YSc2InN4 (P1)

This crystal was built from YSc3N4 (C2/m; itself made from ScN by substitution) by replacing 33.3% of the Sc by Al in an ordered pattern, then replacing Al by In.

Structure relaxed by PBEsol in the program VASP. Also run on that structure: the hybrid PBE0 (VASP). Relaxed separately: the machine-learned potential PET-OMat-S.

Computing times, on virtual CPUs of a shared server
Method | k-points | One run
PBEsol (VASP) | 5×5×5 | 3.7 min on 6 CPUs
LAK (VASP) | 5×5×5 | 4.9 min on 12 CPUs
PBE0 (VASP) | 3×3×3 | 19 min on 16 CPUs
PET-OMat-S | n/a | under 1 s on 1 CPU
One run is the wall time to compute the 16-atom cell from scratch, at fixed geometry with those k-points, plus any analysis of its bands, orbitals and charges, which differs between methods.

The crystal is triclinic, P1 (No. 1), with a = 5.670 Å, b = 6.519 Å, c = 6.542 Å, α = 119.8°, β = 106.9°, γ = 90.1°. Its sites are N (0.735, 0.383, 0.502), (0.745, 0.868, 0.994), (0.264, 0.132, 0.500), (0.259, 0.632, 0.998), (0.750, 0.862, 0.494), (0.735, 0.380, 0.001), (0.252, 0.621, 0.507), (0.253, 0.119, 0.006); In (0.505, 0.998, 0.750), (0.997, 0.250, 0.251); Sc (0.506, 0.500, 0.254), (0.002, 0.749, 0.750), (0.495, 0.003, 0.244), (0.498, 0.504, 0.747); Y (0.003, 0.751, 0.251), (0.001, 0.249, 0.751).

At 0 K, PET-OMat-S finds no imaginary vibration at the zone centre.

Property | Method and value
Band gap (eV) | PBEsol gives 0.70, PBE0 gives 2.53
Formation energy (eV/atom) | PBEsol gives −1.426, PET-OMat-S gives −1.317
Volume per atom (Å³) | PBEsol gives 12.35, PET-OMat-S gives 12.74
Bulk modulus (GPa) | PET-OMat-S gives 168

In PBEsol the gap is direct; the valence edge is mainly N p; the conduction edge is mainly Sc d and Y d. Local-orbital LDA in the program SIESTA disagrees on the formation energy, giving −1.866 eV/atom.